Crystal record: Nb4Al2CN (P-3m1)

Nb4Al2CN was derived from Ti4Al2CN (P-3m1; itself made from Ti2AlN by substitution) by replacing Ti by Nb.

PBEsol: plane-wave DFT, gave the structure
PET-MAD-S 1.6: machine-learned potential, relaxed for itself
r2SCAN: meta-GGA DFT, relaxed for itself

Computing times, on virtual CPUs of a shared Intel Xeon (Granite Rapids) server
Method | k-points | One run
PBEsol | 14×14×3 | 46 s on 1 CPU
r2SCAN | 14×14×3 | 34 s on 1 CPU
PET-MAD-S 1.6 | n/a | under 1 s on 1 CPU
One run is the wall time to compute the 8-atom cell from scratch, at fixed geometry with those k-points, plus any analysis of its bands, orbitals and charges, which differs between methods.

The formation energy's elemental references include diamond-cubic C. The resistivity is only the part that phonons cause in a perfect, ordered crystal, by the Boltzmann equation with harmonic phonons and no thermal expansion. In tests, half of 39 compounds measured 1.2 to 2 times PBEsol's, in part from their defects. A third measured more, carbides often several times as much, and a few somewhat less. The mean over directions is the inverse of the mean conductivity, and is near a polycrystal's value.

{"space_group": "P-3m1 (No. 164)", "abc_angstrom": [3.053, 3.053, 13.947], "angles": [90, 90, 120], "sites": [["C", "1a", 0, 0, 0], ["N", "1b", 0, 0, 0.5], ["Al", "2d", 0.6667, 0.3333, 0.2503], ["Nb", "2d", 0.3333, 0.6667, 0.0899], ["Nb", "2d", 0.3333, 0.6667, 0.4097]]}

Formation energy (eV/atom): PBEsol gives −0.702, PET-MAD-S 1.6 gives −0.702, r2SCAN gives −0.719
Volume per atom (Å³): PBEsol gives 14.07, PET-MAD-S 1.6 gives 14.28, r2SCAN gives 14.23
Resistivity from phonons at 300 K (mean over directions), in μΩ cm: PBEsol gives 29.5
Bulk modulus (GPa): PBEsol gives 182, PET-MAD-S 1.6 gives 179, r2SCAN gives 197

It has no band gap in PBEsol, and the states at the Fermi level are mainly Nb d.

At 0 K, PBEsol finds no imaginary vibration in a supercell of 144 atoms.